Relaxed structures: ZnHfO3

Films of ZnHfO3 with (11-20) faces were cut to different thicknesses. Each has the bulk's composition, and bare surfaces. The in-plane lattice was held at the bulk's, and all atoms relaxed.

The (11-20) surface of ZnHfO3 (R3c), 5.3 Å film, relaxed in PBEsol (VASP):
20
Lattice="7.7184 0.0009 0 -0.5389 5.619 0 0 0 17.6782" pbc="T T F"
O 4.08 4.377 6.581
O 7.279 1.009 6.732
O 1.66 2.608 7.009
Zn 1.543 0.592 7.238
Zn 5.254 5.604 7.265
Hf -0.248 2.671 7.804
Hf 3.518 3 7.787
O 3.314 0.896 8.11
O 0.143 4.665 8.185
O 5.52 2.645 8.315
O 5.25 5.455 9.364
O 0.412 1.856 9.493
O 3.044 3.705 9.568
Hf 3.788 0.19 9.892
Hf -0.517 5.48 9.874
Zn 5.523 2.795 10.413
Zn 1.273 3.402 10.44
O 1.391 5.417 10.669
O 7.01 3.819 10.947
O 4.35 1.568 11.097

The (11-20) surface of ZnHfO3 (R3c), 7.9 Å film, relaxed in PBEsol (VASP):
30
Lattice="7.7184 0.0009 0 -0.5389 5.619 0 0 0 20.3166" pbc="T T F"
O 4.224 4.448 6.537
O -0.047 0.803 6.912
O 1.448 3.394 6.851
Zn 5.575 5.406 7.349
Hf 3.362 2.988 7.435
Zn 1.079 5.407 7.447
Hf -0.196 2.594 7.825
O 3.082 0.94 8.103
O 5.519 2.659 8.078
O 0.009 4.461 8.831
O 2.948 3.797 9.149
O 5.288 5.482 9.404
O 0.437 1.836 9.517
Hf 3.811 0.116 9.874
Zn 5.227 3.391 9.932
Hf 7.67 0.116 10.443
Zn 1.368 3.39 10.384
O 4.296 1.837 10.8
O 1.429 5.481 10.913
O 6.807 3.797 11.168
O 3.868 4.462 11.486
O 6.941 0.94 12.213
O 1.66 2.659 12.238
Hf 3.663 2.595 12.492
Hf 7.222 2.989 12.881
Zn 4.938 5.407 12.87
Zn 1.715 5.405 12.967
O 3.812 0.803 13.405
O 5.307 3.394 13.466
O 0.365 4.448 13.78

The (11-20) surface of ZnHfO3 (R3c), 10.6 Å film, relaxed in PBEsol (VASP):
40
Lattice="7.7184 0.0009 0 -0.5389 5.619 0 0 0 22.9551" pbc="T T F"
O 4.128 4.381 6.496
O 7.347 0.945 6.774
O 1.648 2.617 6.917
Zn 5.347 5.515 7.24
Zn 1.519 0.521 7.475
Hf 3.502 2.943 7.596
Hf -0.219 2.686 7.77
O 3.291 0.888 8.265
O 5.518 2.652 8.25
O 0.139 4.609 8.425
O 3.066 3.755 9.335
O 0.479 1.807 9.383
O 5.27 5.428 9.371
Hf 3.887 0.131 10.028
Zn 5.177 3.195 10.156
Hf 7.13 5.574 10.15
Zn 1.456 3.26 10.346
O 1.427 5.376 10.79
O 6.897 3.723 11.049
O 4.295 1.748 11.183
O 4.025 4.558 11.772
O 7.167 0.914 11.906
O 1.696 2.567 12.165
Zn 1.726 0.45 12.609
Zn 5.447 0.385 12.799
Hf 7.4 2.764 12.805
Hf 3.618 2.941 12.927
O 3.336 0.945 13.62
O 5.539 2.619 13.584
O 0.21 4.616 13.572
O 0.408 1.8 14.53
O 3.022 3.698 14.691
O 5.248 5.461 14.705
Hf -0.488 5.496 15.186
Hf 3.772 0.134 15.359
Zn 1.25 3.331 15.481
Zn 5.617 2.706 15.715
O 1.379 5.427 16.038
O 7.078 3.755 16.181
O 4.397 1.571 16.459
